Tetragonal Cs3KLi2La2Cl12 from first principles

Cs3KLi2La2Cl12 was derived from Cs2LiLaI6 (Fm-3m; itself made from Cs2LiNdCl6 by substitution) by replacing I by Cl, then replacing 25% of the Cs by K in an ordered pattern.

Method
Structure relaxed by PBE in the program VASP. Relaxed separately: the machine-learned potential PET-OMat-S.

Computing times, on virtual CPUs of a shared server
Method | k-points | One run
PBE (VASP) | 3×3×2 | not given
HSE06@PBE (GPAW) | 2×2×1 | 5 min on 6 CPUs
PET-OMat-S | n/a | under 1 s on 1 CPU
One run is the wall time to compute the 20-atom cell from scratch, at fixed geometry with those k-points, plus any analysis of its bands, orbitals and charges, which differs between methods.

A review of the runs doubts the band gap from HSE06@PBE (GPAW), as the result may have an error that comes from the set-up or the analysis.

Structure
data_Cs3KLi2La2Cl12
_symmetry_space_group_name_H-M 'P-4m2'
_symmetry_Int_Tables_number 115
_cell_length_a 7.632
_cell_length_b 7.632
_cell_length_c 10.789
_cell_angle_alpha 90
_cell_angle_beta 90
_cell_angle_gamma 90
loop_
_atom_site_label
_atom_site_fract_x
_atom_site_fract_y
_atom_site_fract_z
Li1 0.5 0 0.2535
Cl1 0.5 0 0.0064
Cl2 0.5 0 0.4921
Cl3 0.2592 0.245 0.2537
K1 0.5 0.5 0.5
Cs1 0 0 0
Cs2 0.5 0.5 0
Cs3 0 0 0.5
La1 0 0.5 0.2516

Li has 6 Cl at 2.57 to 2.67 Å; La has 6 Cl at 2.77 to 2.78 Å.

Properties
Band gap (eV): PBE gives 4.59
Formation energy (eV/atom): PBE gives −2.162, PET-OMat-S gives −2.306
Volume per atom (Å³): PBE gives 31.42, PET-OMat-S gives 31.46

In PBE the gap is direct in this ordered cell; the valence edge is mainly Cl p; the conduction edge is mainly La f.

Stability
At 0 K, PET-OMat-S finds it unstable, with imaginary vibration at the zone centre (down to 39i cm⁻¹).